Relaxed structures: HfZrN2

Superlattices of HfZrN2 and HfZrC2 were built with (0001) interfaces. Each has n planes of N and then n of C, and n was varied. Indices refer to the conventional cell of the ordered crystal (P63/mmc). Each stands free: its atoms and lattice relaxed, so the two kinds of layer share one in-plane lattice. The two pure crystals are given unstrained, in the same structure.

HfZrN2 (P63/mmc), relaxed in r2SCAN (VASP):
{"group": "P6_3/mmc", "cell": {"a": 3.188, "c": 10.755}, "sites": [["Hf", "2a", 0, 0, 0], ["N", "4f", "1/3", "2/3", 0.6144], ["Zr", "2c", "1/3", "2/3", 0.25]]}

HfZrCN (P-6m2), 2 + 2 superlattice, relaxed in r2SCAN (VASP):
{"group": "P-6m2", "cell": {"a": 3.239, "c": 10.817}, "sites": [["C", "2g", 0, 0, 0.367], ["Hf", "2i", "2/3", "1/3", 0.2504], ["N", "2h", "1/3", "2/3", 0.129], ["Zr", "1a", 0, 0, 0], ["Zr", "1d", "1/3", "2/3", 0.5]]}

HfZrCN (P-6m2), 2 + 2 superlattice, relaxed in PBEsol (VASP):
{"group": "P-6m2", "cell": {"a": 3.219, "c": 10.729}, "sites": [["C", "2g", 0, 0, 0.3677], ["Hf", "2i", "2/3", "1/3", 0.2503], ["N", "2h", "1/3", "2/3", 0.1278], ["Zr", "1a", 0, 0, 0], ["Zr", "1d", "1/3", "2/3", 0.5]]}

HfZrCN (P-3m1), 4 + 4 superlattice, relaxed in PBEsol (VASP):
{"group": "P-3m1", "cell": {"a": 3.222, "c": 21.428}, "sites": [["C", "2d", "1/3", "2/3", 0.3067], ["C", "2d", "1/3", "2/3", 0.4382], ["Hf", "1a", 0, 0, 0], ["Hf", "1b", 0, 0, 0.5], ["Hf", "2c", 0, 0, 0.2492], ["N", "2d", "1/3", "2/3", 0.8134], ["N", "2d", "1/3", "2/3", 0.9428], ["Zr", "2d", "1/3", "2/3", 0.1232], ["Zr", "2d", "1/3", "2/3", 0.6253]]}

HfZrC2 (P63/mmc), relaxed in r2SCAN (VASP):
{"group": "P6_3/mmc", "cell": {"a": 3.306, "c": 10.776}, "sites": [["C", "4f", "1/3", "2/3", 0.621], ["Hf", "2a", 0, 0, 0], ["Zr", "2c", "1/3", "2/3", 0.25]]}

HfZrC2 (P63/mmc), relaxed in PBEsol (VASP):
{"group": "P6_3/mmc", "cell": {"a": 3.29, "c": 10.639}, "sites": [["C", "4f", "1/3", "2/3", 0.6216], ["Hf", "2a", 0, 0, 0], ["Zr", "2c", "1/3", "2/3", 0.25]]}
